Ba2Al3GaSe8 (Pm)

This crystal was modelled from BaGa2Se4 (Cccm) by replacing 75% of the Ga by Al in an ordered pattern.

How was it computed?
We optimised the atoms and lattice with plane-wave r2SCAN in VASP, keeping the symmetry. We then ran the hybrid HSE06 (VASP) on the result. For comparison we relaxed it with PBEsol (GPAW).

Computing times, on virtual CPUs of a shared Intel Xeon server
Method | k-points | One run
r2SCAN (VASP) | 4×4×2 | not given
PBEsol (GPAW) | 4×4×2 | 4 min on 2 CPUs
HSE06 (VASP) | 3×3×1 | not given
One run is the wall time to compute the 14-atom cell from scratch, at fixed geometry with those k-points, plus any analysis of its bands, orbitals and charges, which differs between methods.

Where are the atoms?
The crystal is monoclinic (Pm). Its primitive cell in fractional coordinates:
a, b, c = 6.519, 6.514, 11.493 Å; α, β, γ = 90°, 90°, 122.91°
Al 0.7436 0.2592 0
Al 0.2563 0.7437 0
Al 0.2578 0.7418 0.5
Ga 0.7417 0.2548 0.5
Se 0.9999 0.5015 0.1593
Se 0.9999 0.5015 0.8407
Se 0.4977 0.9952 0.3396
Se 0.4977 0.9952 0.6604
Se 0.3301 0.15 0
Se 0.6698 0.853 0
Se 0.1521 0.3291 0.5
Se 0.8534 0.6721 0.5
Ba 0 0.0015 0.2499
Ba 0 0.0015 0.7501

What does the calculation predict?
Property | r2SCAN | HSE06 | PBEsol
Band gap (eV) | 3.08 | 3.63 | 2.53
Formation energy (eV/atom) | −1.471 | n/a | −1.231
Volume per atom (Å³) | 29.26 | n/a | 28.18
Bulk modulus (GPa) | 30 | n/a | 31
Harmonic-mean electron mass (m_e) | 0.549 | n/a | 0.497
Harmonic-mean hole mass (m_e) | 0.86 | n/a | 0.80

In r2SCAN the gap is indirect; the valence edge is mainly Se p; the conduction edge is mainly Ga s, Se p and Al s.

What is known of its stability?
At 0 K, PBEsol finds no imaginary vibration at the zone centre.